Monoclinic Sb2As5P5 from first principles

This crystal was modelled from SbP5 (Cm) by making a 1 + 1 superlattice of P and As (010) planes.

How was it computed?
VASP relaxed the cell in PBEsol, with PBE PAW potentials (P, As, Sb), a 370 eV cutoff, Gaussian smearing of 0.1 eV. A copy was also relaxed with the machine-learned potential PET-OMAD-S.

Computing times, on virtual CPUs of a shared Intel Xeon server
Method | k-points | One run
PBEsol (VASP) | 7×5×2 | not given
r2SCAN (GPAW) | 7×5×2 | 2.2 min on 8 CPUs
HSE06 (VASP) | 4×3×1 | not given
PET-OMAD-S | n/a | under 1 s on 1 CPU
One run is the wall time to compute the 12-atom cell from scratch, at fixed geometry with those k-points, plus any analysis of its bands, orbitals and charges, which differs between methods.

The formation energy's elemental references include orthorhombic P.

What does the calculation predict?
Property | PBEsol | PET-OMAD-S
Formation energy (eV/atom) | 0.058 | 0.064
Volume per atom (Å³) | 20.75 | 20.85
Bulk modulus (GPa) | n/a | 38

It has no band gap in PBEsol.

What is known of its stability?
At 0 K, PET-OMAD-S finds no imaginary vibration in a supercell of 48 atoms. In PBEsol it is unstable against its elements.

Where are the atoms?
The crystal is monoclinic (Pm). Its primitive cell in POSCAR format:
Sb2As5P5
1.0
0 0 -3.7423
0.5802 -5.5739 0
-11.8982 -0.3989 0
As P Sb
5 5 2
Direct
0 0.4724 0.9822
0 0.066 0.6714
0 0.5964 0.6652
0 0.0645 0.3405
0 0.6011 0.2999
0.5 0.0803 0.4724
0.5 0.5946 0.1686
0.5 0.9894 0.1463
0.5 0.48 0.8495
0.5 0.0894 0.8017
0 0.9769 0.9966
0.5 0.558 0.506